Computed properties of Rb2SeCl4IBr (I4mm)

Rb2SeCl4IBr was derived from Rb2SeCl4Br2 (I4/mmm) by replacing 50% of the Br by I in an ordered pattern.

r2SCAN: meta-GGA DFT (our DFT code), gave the structure
HSE06: hybrid DFT (our DFT code), at the r2SCAN geometry
PBEsol: plane-wave DFT (our DFT code), relaxed for itself

Computing times, on virtual CPUs of a shared Intel Xeon server
Method | k-points | One run
r2SCAN (our DFT code) | 5×5×5 | 2.7 min on 1 CPU
PBEsol (our DFT code) | 5×5×5 | 91 s on 1 CPU
r2SCAN+D4 (our DFT code) | 5×5×5 | 90 s on 1 CPU
HSE06 (our DFT code) | 3×3×3 | 2.1 min on 1 CPU
HSE12s (our DFT code) | 3×3×3 | 2 min on 1 CPU
One run is the wall time to compute the 9-atom cell from scratch, at fixed geometry with those k-points, plus any analysis of its bands, orbitals and charges, which differs between methods.

Spin-orbit coupling is left out of the properties listed below, though the crystal holds I. The formation energy's elemental references include the Br2 molecule and the I2 molecule.

data_Rb2SeCl4IBr
_symmetry_space_group_name_H-M 'I4mm'
_symmetry_Int_Tables_number 107
_cell_length_a 7.489
_cell_length_b 7.489
_cell_length_c 10.267
_cell_angle_alpha 90
_cell_angle_beta 90
_cell_angle_gamma 90
loop_
_atom_site_label
_atom_site_fract_x
_atom_site_fract_y
_atom_site_fract_z
Cl1 0.2711 0.2711 0.4993
Se1 0 0 0.9995
I1 0 0 0.2684
Br1 0 0 0.7438
Rb1 0 0.5 0.2456

Se has 1 Br at 2.62, 4 Cl at 2.42 and 1 I at 2.76 Å.

Property | r2SCAN | HSE06 | PBEsol
Band gap (eV) | 1.95 | 2.38 | 1.68
Formation energy (eV/atom) | −1.221 | n/a | −1.135
Volume per atom (Å³) | 31.99 | n/a | 30.72
Harmonic-mean electron mass (m_e) | 0.461 | n/a | 0.400
Harmonic-mean hole mass (m_e) | 1.44 | n/a | n/a
Long-wavelength refractive index | 1.96 | n/a | 2.07

In r2SCAN the gap is indirect; the valence edge is mainly Cl p and I p. BLYP in the program VASP disagrees on the volume per atom, giving 37.55 Å³.

At 0 K, r2SCAN finds a vibration that is very soft or unstable.